Relaxed structures: Ga4B2As5Sb

One point defect at a time was put into Ga4B2As5Sb: B vacancy (site 1 of 2); As-on-B antisite (site 2 of 2); As vacancy (site 1 of 5). The perfect cell has 36 atoms. Its lattice was held, and the atoms relaxed.

Ga4B2As5Sb (P3m1), relaxed in PBEsol (GPAW):
{"group": "P3m1", "cell": {"a": 3.864, "c": 19.181}, "sites": [["As", "1a", 0, 0, 0.1199], ["As", "1a", 0, 0, 0.6313], ["As", "1b", "1/3", "2/3", 0.9815], ["As", "1c", "2/3", "1/3", 0.2597], ["As", "1c", "2/3", "1/3", 0.806], ["B", "1a", 0, 0, 0.0124], ["B", "1c", "2/3", "1/3", 0.1518], ["Ga", "1a", 0, 0, 0.5049], ["Ga", "1b", "1/3", "2/3", 0.3068], ["Ga", "1b", "1/3", "2/3", 0.8535], ["Ga", "1c", "2/3", "1/3", 0.6788], ["Sb", "1b", "1/3", "2/3", 0.4433]]}

A neutral B vacancy (site 1 of 2) in Ga4B2As5Sb (P3m1), 36-atom cell, spin-polarized, relaxed in r2SCAN (VASP):
{"group": "P31m", "cell": {"a": 6.701, "c": 19.124}, "sites": [["As", "1a", 0, 0, 0.1097], ["As", "1a", 0, 0, 0.6322], ["As", "2b", "1/3", "2/3", 0.1188], ["As", "2b", "1/3", "2/3", 0.6338], ["As", "3c", 0, 0.3304, 0.2583], ["As", "3c", 0, 0.332, 0.808], ["As", "3c", 0, 0.6228, 0.982], ["B", "2b", "1/3", "2/3", 0.0104], ["B", "3c", 0, 0.3335, 0.1495], ["Ga", "1a", 0, 0, 0.5061], ["Ga", "2b", "1/3", "2/3", 0.5075], ["Ga", "3c", 0, 0.3318, 0.6808], ["Ga", "3c", 0, 0.6648, 0.3047], ["Ga", "3c", 0, 0.6664, 0.8562], ["Sb", "3c", 0, 0.6654, 0.4435]]}

A neutral B vacancy (site 1 of 2) in Ga4B2As5Sb (P3m1), 36-atom cell, spin-polarized, relaxed in PBEsol (GPAW):
{"group": "P31m", "cell": {"a": 6.692, "c": 19.181}, "sites": [["As", "1a", 0, 0, 0.1062], ["As", "1a", 0, 0, 0.6325], ["As", "2b", "1/3", "2/3", 0.1181], ["As", "2b", "1/3", "2/3", 0.6338], ["As", "3c", 0, 0.3289, 0.2554], ["As", "3c", 0, 0.3328, 0.8097], ["As", "3c", 0, 0.631, 0.9859], ["B", "2b", "1/3", "2/3", 0.0102], ["B", "3c", 0, 0.3357, 0.1473], ["Ga", "1a", 0, 0, 0.5061], ["Ga", "2b", "1/3", "2/3", 0.5073], ["Ga", "3c", 0, 0.332, 0.6824], ["Ga", "3c", 0, 0.6632, 0.3032], ["Ga", "3c", 0, 0.6674, 0.8593], ["Sb", "3c", 0, 0.6656, 0.4416]]}

A neutral As-on-B antisite (site 2 of 2) in Ga4B2As5Sb (P3m1), 36-atom cell, relaxed in r2SCAN (VASP):
{"group": "P31m", "cell": {"a": 6.701, "c": 19.124}, "sites": [["As", "1a", 0, 0, 0.1405], ["As", "1a", 0, 0, 0.2676], ["As", "1a", 0, 0, 0.8041], ["As", "2b", "1/3", "2/3", 0.2606], ["As", "2b", "1/3", "2/3", 0.8065], ["As", "3c", 0, 0.329, 0.9801], ["As", "3c", 0, 0.6092, 0.1189], ["As", "3c", 0, 0.666, 0.6321], ["B", "2b", "1/3", "2/3", 0.1516], ["B", "3c", 0, 0.6518, 0.0119], ["Ga", "1a", 0, 0, 0.6776], ["Ga", "2b", "1/3", "2/3", 0.679], ["Ga", "3c", 0, 0.3307, 0.8521], ["Ga", "3c", 0, 0.339, 0.3083], ["Ga", "3c", 0, 0.6665, 0.5059], ["Sb", "3c", 0, 0.3335, 0.4455]]}

A neutral As-on-B antisite (site 2 of 2) in Ga4B2As5Sb (P3m1), 36-atom cell, relaxed in PBEsol (GPAW):
{"group": "P31m", "cell": {"a": 6.692, "c": 19.181}, "sites": [["As", "1a", 0, 0, 0.1388], ["As", "1a", 0, 0, 0.2659], ["As", "1a", 0, 0, 0.804], ["As", "2b", "1/3", "2/3", 0.259], ["As", "2b", "1/3", "2/3", 0.8079], ["As", "3c", 0, 0.328, 0.9821], ["As", "3c", 0, 0.609, 0.1187], ["As", "3c", 0, 0.665, 0.632], ["B", "2b", "1/3", "2/3", 0.1507], ["B", "3c", 0, 0.6539, 0.0123], ["Ga", "1a", 0, 0, 0.6775], ["Ga", "2b", "1/3", "2/3", 0.6805], ["Ga", "3c", 0, 0.3293, 0.8539], ["Ga", "3c", 0, 0.3388, 0.3075], ["Ga", "3c", 0, 0.6654, 0.5055], ["Sb", "3c", 0, 0.3327, 0.4438]]}

A neutral As vacancy (site 1 of 5) in Ga4B2As5Sb (P3m1), 36-atom cell, relaxed in r2SCAN (VASP):
{"group": "P31m", "cell": {"a": 6.701, "c": 19.124}, "sites": [["As", "1a", 0, 0, 0.6349], ["As", "2b", "1/3", "2/3", 0.121], ["As", "2b", "1/3", "2/3", 0.6314], ["As", "3c", 0, 0.3313, 0.2558], ["As", "3c", 0, 0.3345, 0.807], ["As", "3c", 0, 0.6739, 0.9825], ["B", "1a", 0, 0, 0.9969], ["B", "2b", "1/3", "2/3", 0.0132], ["B", "3c", 0, 0.4225, 0.1565], ["Ga", "1a", 0, 0, 0.5087], ["Ga", "2b", "1/3", "2/3", 0.5044], ["Ga", "3c", 0, 0.3353, 0.6791], ["Ga", "3c", 0, 0.663, 0.3049], ["Ga", "3c", 0, 0.668, 0.8535], ["Sb", "3c", 0, 0.6712, 0.444]]}

A neutral As vacancy (site 1 of 5) in Ga4B2As5Sb (P3m1), 36-atom cell, relaxed in PBEsol (GPAW):
{"group": "P31m", "cell": {"a": 6.692, "c": 19.181}, "sites": [["As", "1a", 0, 0, 0.6348], ["As", "2b", "1/3", "2/3", 0.1208], ["As", "2b", "1/3", "2/3", 0.6308], ["As", "3c", 0, 0.3288, 0.254], ["As", "3c", 0, 0.3347, 0.8076], ["As", "3c", 0, 0.6732, 0.9842], ["B", "1a", 0, 0, 0.9978], ["B", "2b", "1/3", "2/3", 0.0133], ["B", "3c", 0, 0.4257, 0.1559], ["Ga", "1a", 0, 0, 0.5085], ["Ga", "2b", "1/3", "2/3", 0.5036], ["Ga", "3c", 0, 0.3358, 0.6797], ["Ga", "3c", 0, 0.6604, 0.3047], ["Ga", "3c", 0, 0.6683, 0.8551], ["Sb", "3c", 0, 0.6718, 0.4427]]}
